Relaxed structures: Sn3S2Te3Se

In a sheet of Sn3S2Te3Se, every Sn atom was replaced by Ge or Hf. Each began in the structure of Sn3S2Te3Se, and the atoms and the in-plane lattice relaxed within its symmetry.

A sheet of Ge3S2Te3Se, unstable to distortion according to a learned potential, relaxed in PBEsol (GPAW):
9
Lattice="6.2197 -0.0151 0 -3.1229 5.4091 0 0 0 16.3974" pbc="T T F"
Te 2.042 -0.003 6.409
Te 2.078 3.624 6.409
Se -1.04 1.802 6.648
Ge 4.088 0.021 8.25
Ge 1.035 1.865 8.25
Ge -2.02 3.499 8.268
S 3.096 1.783 9.579
S 0.005 3.604 9.579
Te -3.116 5.397 9.933

A sheet of Hf3S2Te3Se, relaxed in PBEsol (GPAW):
9
Lattice="6.5116 0.0017 0 -3.2543 5.6366 0 0 0 16.6309" pbc="T T F"
Te 2.192 3.793 6.487
Te -1.124 5.636 6.487
Se -1.066 1.847 6.776
Hf 4.3 0.028 8.355
Hf 1.083 1.928 8.355
Hf -2.124 3.679 8.36
S 3.228 1.88 9.683
S 0.015 3.783 9.683
Te -3.243 5.616 10.16

A sheet of Ge3S2Te3Se, held on the lattice of Sn3S2Te3Se, relaxed in PBEsol (GPAW):
9
Lattice="6.7038 -0.0039 0 -3.3553 5.8115 0 0 0 16.3674" pbc="T T F"
Te 2.177 0.321 6.407
Te 1.982 4.082 6.407
Se -1.34 2.321 6.762
Ge 4.377 0.295 7.893
Ge 0.904 2.165 7.893
Ge -1.96 3.395 8.931
S 3.585 1.594 9.686
S 0.176 3.5 9.686
Te -3.211 5.561 9.651
